Relaxed structures: Ni5GeSi

Biaxial strain was applied to Ni5GeSi in the (110) plane. Positive strain is tensile. Indices refer to the conventional cell of the ordered crystal (P4/mmm). The atoms and the rest of the lattice relaxed, so that the only stress is the imposed one.

Ni5GeSi (P4/mmm), relaxed in PBEsol (VASP):
{"group": "P4/mmm", "cell": {"a": 3.606, "c": 6.144}, "sites": [["Ge", "1c", 0.5, 0.5, 0], ["Ni", "1a", 0, 0, 0], ["Ni", "4i", 0, 0.5, 0.2786], ["Si", "1b", 0, 0, 0.5]]}

Ni5GeSi (P4/mmm), -1% biaxial strain in the (110) plane, relaxed in r2SCAN (VASP):
{"group": "Cmmm", "cell": {"a": 5.068, "b": 5.168, "c": 6.073}, "sites": [["Ge", "2b", 0, 0.5, 0], ["Ni", "2a", 0, 0, 0], ["Ni", "8m", 0.25, 0.25, 0.2788], ["Si", "2d", 0, 0, 0.5]]}

Ni5GeSi (P4/mmm), -1% biaxial strain in the (110) plane, relaxed in PBEsol (VASP):
{"group": "Cmmm", "cell": {"a": 5.049, "b": 5.149, "c": 6.082}, "sites": [["Ge", "2b", 0, 0.5, 0], ["Ni", "2a", 0, 0, 0], ["Ni", "8m", 0.25, 0.25, 0.2786], ["Si", "2d", 0, 0, 0.5]]}

Ni5GeSi (P4/mmm), +1% biaxial strain in the (110) plane, relaxed in r2SCAN (VASP):
{"group": "Cmmm", "cell": {"a": 5.076, "b": 5.171, "c": 6.196}, "sites": [["Ge", "2b", 0, 0.5, 0], ["Ni", "2a", 0, 0, 0], ["Ni", "8m", 0.25, 0.25, 0.2788], ["Si", "2d", 0, 0, 0.5]]}

Ni5GeSi (P4/mmm), +1% biaxial strain in the (110) plane, relaxed in PBEsol (VASP):
{"group": "Cmmm", "cell": {"a": 5.056, "b": 5.151, "c": 6.205}, "sites": [["Ge", "2b", 0, 0.5, 0], ["Ni", "2a", 0, 0, 0], ["Ni", "8m", 0.25, 0.25, 0.2785], ["Si", "2d", 0, 0, 0.5]]}

Ni5GeSi (P4/mmm), +2% biaxial strain in the (110) plane, relaxed in r2SCAN (VASP):
{"group": "Cmmm", "cell": {"a": 5.037, "b": 5.222, "c": 6.257}, "sites": [["Ge", "2b", 0, 0.5, 0], ["Ni", "2a", 0, 0, 0], ["Ni", "8m", 0.25, 0.25, 0.2788], ["Si", "2d", 0, 0, 0.5]]}

Ni5GeSi (P4/mmm), +2% biaxial strain in the (110) plane, relaxed in PBEsol (VASP):
{"group": "Cmmm", "cell": {"a": 5.017, "b": 5.202, "c": 6.266}, "sites": [["Ge", "2b", 0, 0.5, 0], ["Ni", "2a", 0, 0, 0], ["Ni", "8m", 0.25, 0.25, 0.2784], ["Si", "2d", 0, 0, 0.5]]}

Ni5GeSi (P4/mmm), +2% biaxial strain in the (110) plane, other dimensions held, relaxed in r2SCAN (VASP):
{"group": "Cmmm", "cell": {"a": 5.12, "b": 5.222, "c": 6.257}, "sites": [["Ge", "2b", 0, 0.5, 0], ["Ni", "2a", 0, 0, 0], ["Ni", "8m", 0.25, 0.25, 0.2786], ["Si", "2d", 0, 0, 0.5]]}

Ni5GeSi (P4/mmm), +2% biaxial strain in the (110) plane, other dimensions held, relaxed in PBEsol (VASP):
{"group": "Cmmm", "cell": {"a": 5.1, "b": 5.202, "c": 6.266}, "sites": [["Ge", "2b", 0, 0.5, 0], ["Ni", "2a", 0, 0, 0], ["Ni", "8m", 0.25, 0.25, 0.2783], ["Si", "2d", 0, 0, 0.5]]}
